Relaxed structures: YTaO4

In YTaO4, every Y atom was replaced by Al or Lu. Each began in the structure of YTaO4, and the atoms and the lattice relaxed within its symmetry.

LuTaO4 (P-4m2), unstable to distortion according to a learned potential, relaxed in PBE (ABINIT) (doubtful):
{"group": "P-4m2", "cell": {"a": 3.565, "c": 5.392}, "sites": [["Lu", "1a", 0, 0, 0], ["O", "2g", 0, 0.5, 0.329], ["O", "2g", 0, 0.5, 0.779], ["Ta", "1c", 0.5, 0.5, 0.5]]}
